Relaxed structures: K2MgZnSTe2

In K2MgZnSTe2, every K atom was replaced by Na, Rb or Cs. Each began in the structure of K2MgZnSTe2, and the atoms and the lattice relaxed within its symmetry.

Na2MgZnSTe2 (Cm), relaxed in PBEsol (our DFT code):
{"group": "Cm", "cell": {"a": 13.961, "b": 4.231, "c": 7.389, "beta": 121.85}, "sites": [["Mg", "2a", 0.186, 0, 0.2989], ["Na", "2a", 0.0535, 0.5, 0.8154], ["Na", "2a", 0.4254, 0, 0.1505], ["S", "2a", 0.4978, 0.5, 0.998], ["Te", "2a", 0.1945, 0, 0.6869], ["Te", "2a", 0.3259, 0.5, 0.3469], ["Zn", "2a", 0.3169, 0.5, 0.7034]]}

Rb2MgZnSTe2 (Cm), relaxed in PBEsol (our DFT code):
{"group": "Cm", "cell": {"a": 13.929, "b": 4.413, "c": 8.499, "beta": 121.44}, "sites": [["Mg", "2a", 0.1836, 0, 0.066], ["Rb", "2a", 0.0535, 0.5, 0.313], ["Rb", "2a", 0.439, 0, 0.6818], ["S", "2a", 0.4955, 0.5, 0.9969], ["Te", "2a", 0.1969, 0, 0.7465], ["Te", "2a", 0.3156, 0.5, 0.2601], ["Zn", "2a", 0.3159, 0.5, 0.9358]]}

Rb2MgZnSTe2 (Cm), relaxed in LDA (CP2K):
{"group": "Cm", "cell": {"a": 13.856, "b": 4.368, "c": 8.34, "beta": 121.44}, "sites": [["Mg", "2a", 0.3158, 0.5, 0.9318], ["Rb", "2a", 0.061, 0.5, 0.3176], ["Rb", "2a", 0.4469, 0, 0.6867], ["S", "2a", 0.0055, 0, 0.0035], ["Te", "2a", 0.1819, 0, 0.7349], ["Te", "2a", 0.3041, 0.5, 0.2588], ["Zn", "2a", 0.1847, 0, 0.0667]]}

Cs2MgZnSTe2 (Cm), relaxed in PBEsol (our DFT code):
{"group": "Cm", "cell": {"a": 14.046, "b": 4.47, "c": 8.874, "beta": 121.21}, "sites": [["Cs", "2a", 0.0562, 0.5, 0.3206], ["Cs", "2a", 0.4393, 0, 0.6758], ["Mg", "2a", 0.1814, 0, 0.0615], ["S", "2a", 0.4949, 0.5, 0.997], ["Te", "2a", 0.2007, 0, 0.7609], ["Te", "2a", 0.3101, 0.5, 0.2445], ["Zn", "2a", 0.3173, 0.5, 0.9398]]}

Cs2MgZnSTe2 (Cm), relaxed in LDA (CP2K):
{"group": "Cm", "cell": {"a": 13.971, "b": 4.438, "c": 8.742, "beta": 121.27}, "sites": [["Cs", "2a", 0.0556, 0.5, 0.3197], ["Cs", "2a", 0.4394, 0, 0.6759], ["Mg", "2a", 0.1823, 0, 0.0642], ["S", "2a", 0.4939, 0.5, 0.996], ["Te", "2a", 0.1997, 0, 0.7576], ["Te", "2a", 0.3124, 0.5, 0.2489], ["Zn", "2a", 0.3167, 0.5, 0.9376]]}

Rb2MgZnSTe2 (Cm), held on the lattice of K2MgZnSTe2, relaxed in r2SCAN (our DFT code):
{"group": "Cm", "cell": {"a": 13.941, "b": 4.404, "c": 8.218, "beta": 121.25}, "sites": [["Mg", "2a", 0.1824, 0, 0.0671], ["Rb", "2a", 0.0521, 0.5, 0.3206], ["Rb", "2a", 0.4421, 0, 0.6773], ["S", "2a", 0.4962, 0.5, 0.9982], ["Te", "2a", 0.198, 0, 0.7397], ["Te", "2a", 0.3123, 0.5, 0.264], ["Zn", "2a", 0.3168, 0.5, 0.9332]]}

Rb2MgZnSTe2 (Cm), held on the lattice of K2MgZnSTe2, relaxed in PBEsol (our DFT code):
{"group": "Cm", "cell": {"a": 13.865, "b": 4.358, "c": 8.162, "beta": 121.49}, "sites": [["Mg", "2a", 0.1832, 0, 0.0674], ["Rb", "2a", 0.0525, 0.5, 0.3185], ["Rb", "2a", 0.441, 0, 0.679], ["S", "2a", 0.4956, 0.5, 0.9977], ["Te", "2a", 0.1963, 0, 0.7367], ["Te", "2a", 0.3159, 0.5, 0.2676], ["Zn", "2a", 0.3156, 0.5, 0.933]]}

Rb2MgZnSTe2 (Cm), held on the lattice of K2MgZnSTe2, relaxed in LDA (CP2K):
{"group": "Cm", "cell": {"a": 13.835, "b": 4.313, "c": 7.966, "beta": 121.38}, "sites": [["Mg", "2a", 0.3168, 0.5, 0.9306], ["Rb", "2a", 0.0572, 0.5, 0.3193], ["Rb", "2a", 0.4503, 0, 0.682], ["S", "2a", 0.0051, 0, 0.0022], ["Te", "2a", 0.1832, 0, 0.7277], ["Te", "2a", 0.303, 0.5, 0.2688], ["Zn", "2a", 0.1844, 0, 0.0695]]}
